Relaxed structures: Hf4Sb2AsP

The outermost plane of P on both faces of a (11-20) film of Hf4Sb2AsP was replaced by B, N or Bi. The film has 32 atoms in its cell. They relaxed, at the in-plane lattice that an earlier step gave it.

A (11-20) film of Hf4Sb2AsP, about 8 Å thick, relaxed in PBEsol:
32
Lattice="13.0903 0 0 0 6.5943 0 0 0 18.7108" pbc="T T F"
As 0 3.297 6.201
Sb 9.766 0.834 6.262
Sb 3.324 5.76 6.262
P 6.545 3.297 6.401
Hf 1.347 1.138 6.836
Hf 11.743 5.456 6.836
Hf 5.261 1.164 6.863
Hf 7.829 5.431 6.863
Hf 11.605 2.13 8.18
Hf 1.485 4.464 8.18
Hf 7.929 2.136 8.308
Hf 5.161 4.459 8.308
Sb 3.283 2.258 8.482
Sb 9.807 4.337 8.482
P 6.545 0 8.609
As 0 0 8.68
As 0 3.297 10.031
P 6.545 3.297 10.101
Sb 9.807 1.039 10.229
Sb 3.283 5.555 10.229
Hf 5.161 1.161 10.403
Hf 7.929 5.433 10.403
Hf 1.485 1.167 10.531
Hf 11.605 5.427 10.531
Hf 7.829 2.133 11.847
Hf 5.261 4.461 11.847
Hf 11.743 2.159 11.875
Hf 1.347 4.436 11.875
P 6.545 0 12.31
Sb 3.324 2.463 12.449
Sb 9.766 4.132 12.449
As 0 0 12.51

A (11-20) film of Hf4Sb2AsP, about 8 Å thick, relaxed in r2SCAN:
32
Lattice="13.0903 0 0 0 6.5943 0 0 0 18.7108" pbc="T T F"
Sb 9.765 0.867 6.139
Sb 3.325 5.728 6.139
As 0 3.297 6.172
P 6.545 3.297 6.374
Hf 1.311 1.081 6.764
Hf 5.294 1.108 6.784
Hf 7.796 5.487 6.784
Hf 11.779 5.514 6.764
Hf 11.573 2.138 8.157
Hf 1.517 4.456 8.157
Hf 7.948 2.159 8.308
Hf 5.142 4.436 8.308
Sb 3.283 2.197 8.419
Sb 9.807 4.397 8.419
P 6.545 0 8.605
As 0 0 8.696
As 0 3.297 10.015
P 6.545 3.297 10.106
Sb 9.807 1.1 10.292
Sb 3.283 5.494 10.292
Hf 5.142 1.139 10.403
Hf 7.948 5.456 10.403
Hf 1.517 1.159 10.554
Hf 11.573 5.436 10.554
Hf 7.796 2.189 11.927
Hf 11.779 2.217 11.947
Hf 1.311 4.378 11.947
Hf 5.294 4.405 11.927
P 6.545 0 12.337
As 0 0 12.539
Sb 3.325 2.43 12.572
Sb 9.765 4.164 12.572

A (11-20) film of Hf4Sb2AsP, about 8 Å thick, with B for the outermost P, relaxed in PBEsol:
32
Lattice="13.0903 0 0 0 6.5943 0 0 0 19.3091" pbc="T T F"
As 0 3.297 6.487
Sb 9.729 0.781 6.58
Sb 3.361 5.813 6.58
Hf 1.363 1.153 7.148
Hf 5.312 1.333 7.126
B 6.545 3.297 7.105
Hf 7.779 5.261 7.126
Hf 11.728 5.442 7.148
Hf 11.591 2.125 8.476
Hf 1.499 4.47 8.476
Hf 7.909 2.182 8.559
Hf 5.181 4.412 8.559
P 6.545 0 8.822
Sb 3.292 2.256 8.804
Sb 9.798 4.338 8.804
As 0 0 8.978
As 0 3.297 10.331
Sb 9.798 1.041 10.505
P 6.545 3.297 10.487
Sb 3.292 5.553 10.505
Hf 5.181 1.115 10.75
Hf 1.499 1.172 10.833
Hf 11.591 5.422 10.833
Hf 7.909 5.479 10.75
B 6.545 0 12.204
Hf 7.779 1.964 12.183
Hf 11.728 2.144 12.161
Hf 1.363 4.45 12.161
Hf 5.312 4.631 12.183
Sb 3.361 2.516 12.729
Sb 9.729 4.079 12.729
As 0 0 12.822

A (11-20) film of Hf4Sb2AsP, about 8 Å thick, with B for the outermost P, relaxed in r2SCAN:
32
Lattice="13.0903 0 0 0 6.5943 0 0 0 19.3091" pbc="T T F"
Sb 9.728 0.798 6.471
As 0 3.297 6.46
Sb 3.363 5.796 6.471
Hf 1.354 1.126 7.096
Hf 5.317 1.335 7.071
B 6.545 3.297 7.082
Hf 7.774 5.259 7.071
Hf 11.736 5.468 7.096
Hf 11.576 2.126 8.452
Hf 7.918 2.195 8.537
Hf 5.172 4.399 8.537
Hf 1.515 4.468 8.452
P 6.545 0 8.794
Sb 3.288 2.229 8.769
Sb 9.802 4.365 8.769
As 0 0 8.975
As 0 3.297 10.334
Sb 9.802 1.068 10.54
P 6.545 3.297 10.516
Sb 3.288 5.527 10.54
Hf 5.172 1.102 10.773
Hf 7.918 5.492 10.773
Hf 1.515 1.171 10.857
Hf 11.576 5.423 10.857
B 6.545 0 12.227
Hf 7.774 1.962 12.238
Hf 11.736 2.171 12.214
Hf 1.354 4.423 12.214
Hf 5.317 4.633 12.238
As 0 0 12.85
Sb 3.363 2.499 12.838
Sb 9.728 4.095 12.838

A (11-20) film of Hf4Sb2AsP, about 8 Å thick, with N for the outermost P, relaxed in PBEsol:
32
Lattice="13.0903 0 0 0 6.5943 0 0 0 19.3091" pbc="T T F"
As 0 3.297 6.529
Sb 9.638 0.726 6.637
Sb 3.453 5.869 6.637
Hf 5.414 1.518 7.118
Hf 7.676 5.077 7.118
Hf 1.368 1.142 7.159
N 6.545 3.297 7.246
Hf 11.722 5.452 7.159
Hf 11.57 2.092 8.469
Hf 1.52 4.502 8.469
P 6.545 0 8.716
Hf 7.853 2.187 8.681
Hf 5.238 4.407 8.681
Sb 3.303 2.281 8.788
Sb 9.787 4.313 8.788
As 0 0 9.001
As 0 3.297 10.308
Sb 9.787 1.016 10.521
Sb 3.303 5.578 10.521
Hf 5.238 1.11 10.628
P 6.545 3.297 10.593
Hf 7.853 5.485 10.628
Hf 1.52 1.205 10.841
Hf 11.57 5.389 10.841
N 6.545 0 12.063
Hf 7.676 1.78 12.192
Hf 11.722 2.155 12.15
Hf 1.368 4.439 12.15
Hf 5.414 4.815 12.192
Sb 3.453 2.572 12.672
Sb 9.638 4.023 12.672
As 0 0 12.78

A (11-20) film of Hf4Sb2AsP, about 8 Å thick, with N for the outermost P, relaxed in r2SCAN:
32
Lattice="13.0903 0 0 0 6.5943 0 0 0 19.3091" pbc="T T F"
Sb 9.633 0.751 6.506
As 0 3.297 6.502
Sb 3.457 5.844 6.506
Hf 1.368 1.115 7.097
Hf 5.433 1.487 7.075
Hf 7.657 5.107 7.075
Hf 11.722 5.48 7.097
N 6.545 3.297 7.23
Hf 11.557 2.097 8.451
Hf 1.534 4.498 8.451
P 6.545 0 8.72
Hf 7.862 2.191 8.673
Sb 3.302 2.254 8.747
Sb 9.789 4.34 8.747
Hf 5.228 4.403 8.673
As 0 0 8.986
As 0 3.297 10.323
Sb 9.789 1.043 10.562
Hf 5.228 1.106 10.636
P 6.545 3.297 10.589
Hf 7.862 5.488 10.636
Sb 3.302 5.551 10.562
Hf 1.534 1.2 10.858
Hf 11.557 5.394 10.858
N 6.545 0 12.079
Hf 7.657 1.81 12.234
Hf 11.722 2.183 12.212
Hf 1.368 4.412 12.212
Hf 5.433 4.784 12.234
As 0 0 12.807
Sb 3.457 2.546 12.803
Sb 9.633 4.048 12.803

A (11-20) film of Hf4Sb2AsP, about 8 Å thick, with Bi for the outermost P, relaxed in PBEsol:
32
Lattice="13.0903 0 0 0 6.5943 0 0 0 19.3091" pbc="T T F"
Bi 6.545 3.297 6.124
Sb 9.847 0.924 6.527
As 0 3.297 6.513
Sb 3.243 5.67 6.527
Hf 1.341 1.124 7.11
Hf 11.75 5.47 7.11
Hf 5.217 0.964 7.166
Hf 7.873 5.63 7.166
Hf 11.609 2.149 8.515
Hf 1.481 4.445 8.515
Hf 7.964 2.11 8.596
Hf 5.126 4.484 8.596
Sb 3.292 2.23 8.743
Sb 9.798 4.364 8.743
As 0 0 8.956
P 6.545 0 9.003
P 6.545 3.297 10.306
As 0 3.297 10.354
Sb 9.798 1.067 10.566
Sb 3.292 5.527 10.566
Hf 5.126 1.187 10.713
Hf 7.964 5.407 10.713
Hf 1.481 1.148 10.794
Hf 11.609 5.446 10.794
Hf 7.873 2.333 12.143
Hf 5.217 4.261 12.143
Hf 11.75 2.173 12.199
Hf 1.341 4.421 12.199
As 0 0 12.796
Sb 3.243 2.373 12.782
Sb 9.847 4.221 12.782
Bi 6.545 0 13.185

A (11-20) film of Hf4Sb2AsP, about 8 Å thick, with Bi for the outermost P, relaxed in r2SCAN:
32
Lattice="13.0903 0 0 0 6.5943 0 0 0 19.3091" pbc="T T F"
Bi 6.545 3.297 6.093
Sb 9.85 0.949 6.421
Sb 3.24 5.645 6.421
As 0 3.297 6.483
Hf 1.304 1.074 7.041
Hf 11.786 5.52 7.041
Hf 5.228 0.932 7.105
Hf 7.863 5.662 7.105
Hf 11.586 2.156 8.495
Hf 1.505 4.438 8.495
Hf 7.988 2.131 8.591
Hf 5.102 4.464 8.591
Sb 3.284 2.181 8.694
Sb 9.806 4.413 8.694
As 0 0 8.969
P 6.545 0 8.989
As 0 3.297 10.34
P 6.545 3.297 10.32
Sb 9.806 1.116 10.615
Sb 3.284 5.478 10.615
Hf 5.102 1.166 10.718
Hf 7.988 5.428 10.718
Hf 1.505 1.141 10.814
Hf 11.586 5.453 10.814
Hf 7.863 2.365 12.205
Hf 5.228 4.229 12.205
Hf 11.786 2.223 12.268
Hf 1.304 4.371 12.268
As 0 0 12.826
Sb 3.24 2.348 12.888
Sb 9.85 4.246 12.888
Bi 6.545 0 13.217
